Computed properties of Cd4InGaO6 (P2/m)

Cd4InGaO6 was built from Mg4CuGaO6 (P2/m; itself made from Mg2ZnO3 by substitution) by replacing Mg by Cd, then replacing Cu by In.

How was it computed?
We optimised the atoms and lattice with plane-wave PBEsol in VASP, keeping the symmetry. For comparison we relaxed it with the machine-learned potential MACE-MPA-0.

Computing times, on virtual CPUs of a shared server
Method | k-points | One run
PBEsol (VASP) | 5×9×4 | 2.8 min on 2 CPUs
r2SCAN (VASP) | 5×9×4 | 3.7 min on 16 CPUs
MACE-MPA-0 | n/a | under 1 s on 1 CPU
One run is the wall time to compute the 12-atom cell from scratch, at fixed geometry with those k-points, plus any analysis of its bands, orbitals and charges, which differs between methods.

A machine-learned potential finds that this structure, once disturbed, distorts and gains at least 38 meV per atom. Relaxed with PBEsol (Quantum ESPRESSO) in place of PBEsol (VASP), this cell has proportions that differ by 4%, so its geometry is uncertain. The density of states is a broadened average over interpolated bands, and can be 20% or more from the value at the Fermi level itself.

Where are the atoms?
The crystal is monoclinic (P2/m). Its primitive cell in POSCAR format:
Cd4InGaO6
1.0
5.6469 0 -0.0376
0 3.221 0
-0.0931 0 8.5769
O Cd In Ga
6 4 1 1
Direct
0.2024 0.5 0.1236
0.351 0 0.8728
0 0 0.5
0.649 0 0.1272
0.7976 0.5 0.8764
0.5 0.5 0.5
0.1748 0.5 0.6602
0.3281 0 0.3327
0.6719 0 0.6673
0.8252 0.5 0.3398
0 0 0
0.5 0.5 0

What is known of its stability?
At 0 K, MACE-MPA-0 finds it unstable against strain.

What does the calculation predict?
Property | Method and value
Formation energy (eV/atom) | PBEsol gives −1.106, MACE-MPA-0 gives −1.174
Volume per atom (Å³) | PBEsol gives 13.00, MACE-MPA-0 gives 13.59
Density of states within 0.4 eV of E_F (states/eV per atom) | PBEsol gives 0.17

It has no band gap in PBEsol.